Trigonal YZnSbO from first principles

YZnSbO was modelled from YZnPO (R-3m) by replacing P by Sb.

Structure relaxed by PBEsol in the program Quantum ESPRESSO. Relaxed separately: the machine-learned potential MACE-MPA-0, r2SCAN (VASP) and rMS-RPBEl (VASP).

Computing times, on virtual CPUs of a shared Intel Xeon server
Method | k-points | One run
PBEsol (Quantum ESPRESSO) | 12×12×12 | 2.8 min on 16 CPUs
r2SCAN (VASP) | 12×12×12 | not given
rMS-RPBEl (VASP) | 12×12×12 | not given
HSE06 (VASP) | 7×7×7 | not given
MACE-MPA-0 | n/a | under 1 s on 1 CPU
One run is the wall time to compute the 8-atom cell from scratch, at fixed geometry with those k-points, plus any analysis of its bands, orbitals and charges, which differs between methods.

rMS-RPBEl is a regularised meta-GGA “made simple”, meant for molecules on metals. The density of states is a broadened average over interpolated bands, and can be 20% or more from the value at the Fermi level itself.

Property | PBEsol | MACE-MPA-0 | r2SCAN | rMS-RPBEl
Formation energy (eV/atom) | −1.636 | −1.652 | −1.803 | −1.558
Volume per atom (Å³) | 19.22 | 20.30 | 19.88 | 20.15
Bulk modulus (GPa) | n/a | 64 | n/a | n/a
Density of states at E_F (states/eV per atom) | 0.14 | n/a | 0.04 | 0.07
Highest phonon at Γ (cm⁻¹) | 456 | 348 | n/a | n/a

It has no band gap in PBEsol.

At 0 K, PBEsol finds no imaginary vibration at the zone centre.

The crystal is trigonal, R-3m (No. 166, hexagonal axes), with a = 4.046 Å, c = 32.542 Å. Its sites are O 6c (0, 0, 0.1928); Sb 6c (0, 0, 0.3923); Zn 6c (0, 0, 0.3087); Y 6c (0, 0, 0.1258).